Computed properties of Ag8Sn3Ge (P1)

Ag8Sn3Ge was modelled from Ag2Sn (C2/m) by replacing 25% of the Sn by Ge in an ordered pattern.

Method
The DFT code relaxed the cell in PBEsol, with the DFT code's soft PAW datasets, plane waves to 420 eV, Gaussian smearing of 0.1 eV. A copy was also relaxed with the machine-learned potential SevenNet-l3i5.

Computing times, on virtual CPUs of a shared AMD EPYC server
Method | k-points | One run
PBEsol | 10×8×7 | 2.9 min on 4 CPUs
SevenNet-l3i5 | n/a | under 1 s on 1 CPU
One run is the wall time to compute the 12-atom cell from scratch, at fixed geometry with those k-points, plus any analysis of its bands, orbitals and charges, which differs between methods.

The density of states is a broadened average over interpolated bands, and can be 20% or more from the value at the Fermi level itself.

Structure
The crystal is triclinic (P1). Its primitive cell in POSCAR format:
Ag8Sn3Ge
1.0
4.7215 -2.07 0.1054
2.8292 2.1026 5.7264
-1.9169 -4.1664 5.6079
Ag Ge Sn
8 1 3
Direct
0.004 0.9914 0.0027
0.4954 0.5038 0.496
0.7392 0.2533 0.2482
0.2522 0.7443 0.7559
0.4089 0.2483 0.9204
0.9103 0.7451 0.4177
0.5957 0.7433 0.0833
0.0894 0.2572 0.571
0.1746 0.5235 0.1723
0.6751 0.0165 0.6715
0.8333 0.4806 0.8343
0.3219 0.9926 0.3265

Properties
Property | PBEsol | SevenNet-l3i5
Formation energy (eV/atom) | 0.025 | 0.041
Volume per atom (Å³) | 18.59 | 19.97
Bulk modulus (GPa) | n/a | 71
Density of states within 0.4 eV of E_F (states/eV per atom) | 0.33 | n/a

It has no band gap in PBEsol.

Stability
At 0 K, PBEsol finds no imaginary vibration at the zone centre. In PBEsol it is unstable against its elements.